Relaxed structures: CuAl2

Films of CuAl2 with (010) faces were cut to different thicknesses. Each has the bulk's composition, and bare surfaces. The in-plane lattice was held at the bulk's, and all atoms relaxed.

The (010) surface of CuAl2 (Cmmm), 5.8 Å film, relaxed in PBEsol (VASP):
6
Lattice="3.7909 0 0 0 3.8791 0 0 0 16.9849" pbc="T T F"
Al 1.895 1.94 6.374
Cu 0 0 6.765
Al 1.895 0 8.492
Al 0 1.94 8.492
Cu 0 0 10.22
Al 1.895 1.94 10.611

The (010) surface of CuAl2 (Cmmm), 11.6 Å film, relaxed in PBEsol (VASP):
12
Lattice="3.7909 0 0 0 3.8791 0 0 0 22.8011" pbc="T T F"
Al 1.895 1.94 6.357
Cu 0 0 6.748
Al 0 1.94 8.446
Al 1.895 0 8.475
Cu 0 0 10.433
Al 1.895 1.94 10.474
Al 1.895 0 12.327
Cu 0 1.94 12.368
Al 1.895 1.94 14.326
Al 0 0 14.355
Cu 0 1.94 16.053
Al 1.895 0 16.444

The (010) surface of CuAl2 (Cmmm), 17.4 Å film, relaxed in PBEsol (VASP):
18
Lattice="3.7909 0 0 0 3.8791 0 0 0 28.6174" pbc="T T F"
Al 1.895 1.94 6.327
Cu 0 0 6.73
Al 0 1.94 8.427
Al 1.895 0 8.453
Cu 0 0 10.405
Al 1.895 1.94 10.453
Al 1.895 0 12.302
Cu 0 1.94 12.338
Al 0 0 14.309
Al 1.895 1.94 14.309
Al 1.895 0 16.315
Cu 0 1.94 16.279
Cu 0 0 18.213
Al 1.895 1.94 18.164
Al 1.895 0 20.164
Al 0 1.94 20.191
Cu 0 0 21.887
Al 1.895 1.94 22.29
